In4O4SeS (P-3m1)

In4O4SeS was derived from Sc2O2S (P63/mmc) by replacing Sc by In, then making a 2 + 2 superlattice of S and Se (0001) planes.

How was it computed?
Structure relaxed by r2SCAN in the program VASP. Relaxed separately: PBEsol (Quantum ESPRESSO) and the machine-learned potential SevenNet-l3i5.

Computing times, on virtual CPUs of a shared Intel Xeon server
Method | k-points | One run
r2SCAN (VASP) | 6×6×1 | not given
PBEsol (Quantum ESPRESSO) | 6×6×1 | 3.8 min on 4 CPUs
r2SCAN+D4 (VASP) | 6×6×1 | not given
SevenNet-l3i5 | n/a | under 1 s on 1 CPU
One run is the wall time to compute the 20-atom cell from scratch, at fixed geometry with those k-points, plus any analysis of its bands, orbitals and charges, which differs between methods.

A machine-learned potential finds that this structure, once disturbed, distorts and gains at least 14 meV per atom. The formation energy's elemental references include the S8 molecule.

What does the calculation predict?
Property | Method and value
Formation energy (eV/atom) | r2SCAN gives −1.347, PBEsol gives −1.186, SevenNet-l3i5 gives −1.122
Volume per atom (Å³) | r2SCAN gives 15.36, PBEsol gives 15.13, SevenNet-l3i5 gives 15.86
Bulk modulus (GPa) | SevenNet-l3i5 gives 107

It has no band gap in r2SCAN. The hybrid HSE03 in the program VASP has no result, as it failed a test of convergence.

What is known of its stability?
At 0 K, SevenNet-l3i5 finds no imaginary vibration in a supercell of 80 atoms.

Where are the atoms?
data_In4O4SeS
_symmetry_space_group_name_H-M 'P-3m1'
_symmetry_Int_Tables_number 164
_cell_length_a 3.669
_cell_length_b 3.669
_cell_length_c 26.357
_cell_angle_alpha 90
_cell_angle_beta 90
_cell_angle_gamma 120
loop_
_atom_site_label
_atom_site_fract_x
_atom_site_fract_y
_atom_site_fract_z
O1 0.6667 0.3333 0.0325
O2 0.3333 0.6667 0.4674
O3 0.6667 0.3333 0.2223
O4 0.3333 0.6667 0.2874
Se1 0 0 0.1274
S1 0 0 0.3774
In1 0.3333 0.6667 0.0539
In2 0.6667 0.3333 0.4462
In3 0.3333 0.6667 0.2012
In4 0.6667 0.3333 0.3089